Relaxed structures: ZrMoS4

In ZrMoS4, every Mo atom was replaced by Ti, W or Re. Each began in the structure of ZrMoS4, and the atoms and the lattice relaxed within its symmetry.

ZrTiS4 (P-6m2), relaxed in PBE+D3(BJ) (VASP):
{"group": "P-6m2", "cell": {"a": 3.433, "c": 11.731}, "sites": [["S", "2h", "1/3", "2/3", 0.1362], ["S", "2i", "2/3", "1/3", 0.375], ["Ti", "1d", "1/3", "2/3", 0.5], ["Zr", "1e", "2/3", "1/3", 0]]}
